Relaxed structures: In2GaN3

In In2GaN3, every N atom was replaced by P, As or Sb. Each began in the structure of In2GaN3, and the atoms and the lattice relaxed within its symmetry.

In2GaN3 (Cc), relaxed in PBE (VASP):
{"group": "Cc", "cell": {"a": 10.382, "b": 6.001, "c": 6.549, "beta": 121.47}, "sites": [["Ga", "4a", 0.0841, 0.4222, 0.9991], ["In", "4a", 0.2503, 0.0878, 0.491], ["In", "4a", 0.4168, 0.4127, 0.0102], ["N", "4a", 0.1184, 0.106, 0.1001], ["N", "4a", 0.2777, 0.4248, 0.6227], ["N", "4a", 0.4726, 0.0675, 0.1369]]}

In2GaP3 (Cc), relaxed in PBE (VASP):
{"group": "Cc", "cell": {"a": 12.29, "b": 7.096, "c": 7.858, "beta": 121.17}, "sites": [["Ga", "4a", 0.083, 0.4216, 0.9977], ["In", "4a", 0.2493, 0.0854, 0.4901], ["In", "4a", 0.416, 0.4144, 0.0052], ["P", "4a", 0.1209, 0.1007, 0.1081], ["P", "4a", 0.2816, 0.422, 0.624], ["P", "4a", 0.4692, 0.0724, 0.1349]]}

In2GaAs3 (Cc), relaxed in PBE (VASP):
{"group": "Cc", "cell": {"a": 12.785, "b": 7.381, "c": 8.185, "beta": 121.15}, "sites": [["As", "4a", 0.0314, 0.4273, 0.3656], ["As", "4a", 0.2177, 0.0786, 0.8752], ["As", "4a", 0.379, 0.4004, 0.3916], ["Ga", "4a", 0.4171, 0.0784, 0.5024], ["In", "4a", 0.084, 0.0855, 0.4946], ["In", "4a", 0.2509, 0.4145, 0.0105]]}

In2GaSb3 (Cc), relaxed in PBE (VASP):
{"group": "Cc", "cell": {"a": 13.735, "b": 7.93, "c": 8.806, "beta": 121.15}, "sites": [["Ga", "4a", 0.4174, 0.0784, 0.503], ["In", "4a", 0.0839, 0.085, 0.495], ["In", "4a", 0.251, 0.4149, 0.0103], ["Sb", "4a", 0.0326, 0.4261, 0.3667], ["Sb", "4a", 0.2166, 0.0795, 0.8748], ["Sb", "4a", 0.3785, 0.4018, 0.3903]]}
